Rb3TcO4 (I-42m)

This crystal was built from Cs3ReO4 (I-42m) by replacing Re by Tc, then replacing Cs by Rb.

Method
VASP relaxed the cell in HSE06, with PBE PAW potentials (O, Rb_sv, Tc_pv), a 520 eV cutoff, Gaussian smearing of 0.02 eV, 25% exact exchange screened at 0.2 1/Å, and energies, forces and stresses corrected to twice the k-points along each axis by r2SCAN's change. A copy was also relaxed with r2SCAN (VASP) and the machine-learned potential MACE-MPA-0.

Computing times, on virtual CPUs of a shared Intel Xeon server
Method | k-points | One run
HSE06 (VASP) | 3×3×3 | not given
r2SCAN (VASP) | 5×5×5 | not given
rSCAN (Quantum ESPRESSO) | 5×5×5 | 4.7 min on 6 CPUs
TPSSh (VASP) | 3×3×3 | not given
MACE-MPA-0 | n/a | under 1 s on 1 CPU
One run is the wall time to compute the 8-atom cell from scratch, at fixed geometry with those k-points, plus any analysis of its bands, orbitals and charges, which differs between methods. Semilocal runs correct the energies, forces and stresses of HSE06 (VASP) for a coarse k-mesh, and a single run's time leaves them out.

A machine-learned potential finds that this structure, once disturbed, distorts and gains at least 11 meV per atom. The HSE06 k-mesh is coarse, which can put its gap about 0.05 eV off.

Properties
Property | HSE06 | r2SCAN | MACE-MPA-0
Band gap (eV) | 2.26 | 1.24 | n/a
Formation energy (eV/atom) | −1.573 | −1.734 | −1.639
Volume per atom (Å³) | 21.66 | 21.01 | 22.27
Bulk modulus (GPa) | n/a | n/a | 27
Harmonic-mean electron mass (m_e) | 1.451 | 1.651 | n/a

In HSE06 the gap is indirect.

Stability
At 0 K, PBEsol in the program VASP finds no imaginary vibration at the zone centre, though MACE-MPA-0 finds it unstable, with imaginary vibration in a supercell of 64 atoms (down to 44i cm⁻¹).

Structure
data_Rb3TcO4
_symmetry_space_group_name_H-M 'I-42m'
_symmetry_Int_Tables_number 121
_cell_length_a 6.414
_cell_length_b 6.414
_cell_length_c 8.425
_cell_angle_alpha 90
_cell_angle_beta 90
_cell_angle_gamma 90
loop_
_atom_site_label
_atom_site_fract_x
_atom_site_fract_y
_atom_site_fract_z
O1 0.1868 0.1868 0.4293
Rb1 0 0 0
Rb2 0 0.5 0.25
Tc1 0 0 0.5